Computed properties of Na4OBrI (I4mm)

The starting structure is a calculated one from the Open Quantum Materials Database.

Method
Our DFT code relaxed the cell in HSE06, with our DFT code's soft PAW datasets, plane waves to 420 eV, Gaussian smearing of 0.1 eV. A copy was also relaxed with r2SCAN (our DFT code) and the machine-learned potential SevenNet-l3i5.

Computing times, on virtual CPUs of a shared AMD EPYC server
Method | k-points | One run
HSE06 (our DFT code) | 9×9×9 | 61 s on 12 CPUs
HSE06 (VASP) | 4×4×4 | not given
r2SCAN (our DFT code) | 9×9×9 | 88 s on 1 CPU
TPSS (VASP) | 9×9×9 | not given
TASK (VASP) | 9×9×9 | not given
HISS (our DFT code) | 5×5×5 | 87 s on 2 CPUs
HSE06+BSE (VASP) | 7×7×7 | not given
SevenNet-l3i5 | n/a | under 1 s on 1 CPU
One run is the wall time to compute the 7-atom cell from scratch, at fixed geometry with those k-points, plus any analysis of its bands, orbitals and charges, which differs between methods. Semilocal runs correct the energies, forces and stresses of HSE06 (VASP) for a coarse k-mesh, and a single run's time leaves them out. The time of a method with +BSE in its name includes its semilocal bands and screening, but not the run whose gap it borrows.

Spin-orbit coupling is left out of the properties listed below, though the crystal holds I. The formation energy's elemental references include the Br2 molecule and the I2 molecule.

Properties
Property | Method and value
Band gap (eV) | HSE06 gives 3.54, r2SCAN gives 2.84
Formation energy (eV/atom) | HSE06 gives −1.453, r2SCAN gives −1.595, SevenNet-l3i5 gives −1.414
Volume per atom (Å³) | HSE06 gives 23.36, r2SCAN gives 23.00, SevenNet-l3i5 gives 24.08
Bulk modulus (GPa) | SevenNet-l3i5 gives 21
Harmonic-mean electron mass (m_e) | r2SCAN gives 0.317

In HSE06 the gap is direct; the valence edge is mainly O p; the conduction edge is mainly Na s and I s. TASK in the program VASP disagrees on the band gap, giving 4.63 eV. Excitons were added by the Bethe-Salpeter equation (HSE06+BSE, in VASP), on r2SCAN bands moved rigidly to the gap of HSE06. In tests, such excitons' binding energies lay 10 to 90% above those of published calculations. The ions are held still. In a polar crystal their screening weakens the real binding, at times severalfold if it is well under 1 eV. The equation's k-mesh and limited bands can put its refractive index 5% off, or 10% near the absorption edge. HSE06's gap is often 1 to 3 eV too narrow in a wide-gap crystal, and about 1 eV in a thin film, which puts the excitons too low by as much, and an index up to 15% too high. In HSE06+BSE, the lowest direct exciton's binding energy is 0.63 eV, the lowest bright exciton's energy is 2.91 eV and the mean refractive index at 589 nm is 1.96. The binding energy counts from the smallest direct gap, and that exciton is bright.

Stability
At 0 K, PBEsol in our DFT code finds no imaginary vibration at the zone centre.

Structure
data_Na4OBrI
_symmetry_space_group_name_H-M 'I4mm'
_symmetry_Int_Tables_number 107
_cell_length_a 4.582
_cell_length_b 4.582
_cell_length_c 15.578
_cell_angle_alpha 90
_cell_angle_beta 90
_cell_angle_gamma 90
loop_
_atom_site_label
_atom_site_fract_x
_atom_site_fract_y
_atom_site_fract_z
O1 0 0 0.8544
Na1 0 0 0.9984
Na2 0 0 0.7084
Na3 0 0.5 0.3576
Br1 0 0 0.5001
I1 0 0 0.1982